Crystal record: Ca3Zn6As3Bi2P (P31m)

This crystal was built from CaZn2AsBi (P3m1; itself made from CaMg2As2 by substitution) by replacing 33.3% of the Bi by P in an ordered pattern.

How was it computed?
Structure relaxed by PBE in the program VASP. Relaxed separately: the machine-learned potential PET-OMat-S.

Computing times, on virtual CPUs of a shared server
Method | k-points | One run
PBE (VASP) | 4×5×5 | 4.7 min on 2 CPUs
PET-OMat-S | n/a | under 1 s on 1 CPU
One run is the wall time to compute the 15-atom cell from scratch, at fixed geometry with those k-points, plus any analysis of its bands, orbitals and charges, which differs between methods.

The density of states is a broadened average over interpolated bands, and can be 20% or more from the value at the Fermi level itself. The formation energy's elemental references include orthorhombic P.

Where are the atoms?
The crystal is trigonal (P31m). Its primitive cell in POSCAR format:
Ca3Zn6As3Bi2P
1.0
0 0 -7.2058
6.4755 3.7386 0
6.4755 -3.7386 0
Ca Zn As P Bi
3 6 3 1 2
Direct
0.9883 0.0199 0
0.9883 0.3333 0.3134
0.9883 0.6468 0.6866
0.6241 0.3333 0
0.6484 0.6667 0.3333
0.6484 0 0.6667
0.3759 0.3333 0.6979
0.3759 0.6354 0
0.3759 0.0312 0.3021
0.74 0.3333 0.6685
0.74 0.6648 0
0.74 0.0019 0.3315
0.2591 0.3333 0
0.2538 0.6667 0.3333
0.2538 0 0.6667

What does the calculation predict?
Formation energy (eV/atom): PBE gives −0.505, PET-OMat-S gives −0.495
Volume per atom (Å³): PBE gives 23.26, PET-OMat-S gives 23.28
Bulk modulus (GPa): PET-OMat-S gives 48
Density of states within 0.4 eV of E_F (states/eV per atom): PBE gives 0.05

It has no band gap in PBE.

What is known of its stability?
At 0 K, PET-OMat-S finds no imaginary vibration at the zone centre. Its PBE energy of mixing from CaZn2AsBi and CaZn2AsP in the P3m1 structure is +4 meV/atom.